Relaxed structures: TlCl

In TlCl, every Cl atom was replaced by F, Br or I. Each began in the structure of TlCl, and the atoms and the lattice relaxed within its symmetry.

TlCl (Pm-3m), unstable to distortion according to a learned potential, relaxed in PBEsol (VASP):
{"group": "Pm-3m", "cell": {"a": 3.766}, "sites": [["Cl", "1b", 0.5, 0.5, 0.5], ["Tl", "1a", 0, 0, 0]]}

TlF (Pm-3m), unstable to distortion according to a learned potential, relaxed in PBEsol (VASP):
{"group": "Pm-3m", "cell": {"a": 3.322}, "sites": [["F", "1b", 0.5, 0.5, 0.5], ["Tl", "1a", 0, 0, 0]]}

TlI (Pm-3m), unstable to distortion according to a learned potential, relaxed in PBEsol (VASP):
{"group": "Pm-3m", "cell": {"a": 4.135}, "sites": [["I", "1b", 0.5, 0.5, 0.5], ["Tl", "1a", 0, 0, 0]]}

TlBr (Pm-3m), held on the lattice of TlCl, relaxed in PBEsol (VASP):
{"group": "Pm-3m", "cell": {"a": 3.766}, "sites": [["Br", "1b", 0.5, 0.5, 0.5], ["Tl", "1a", 0, 0, 0]]}
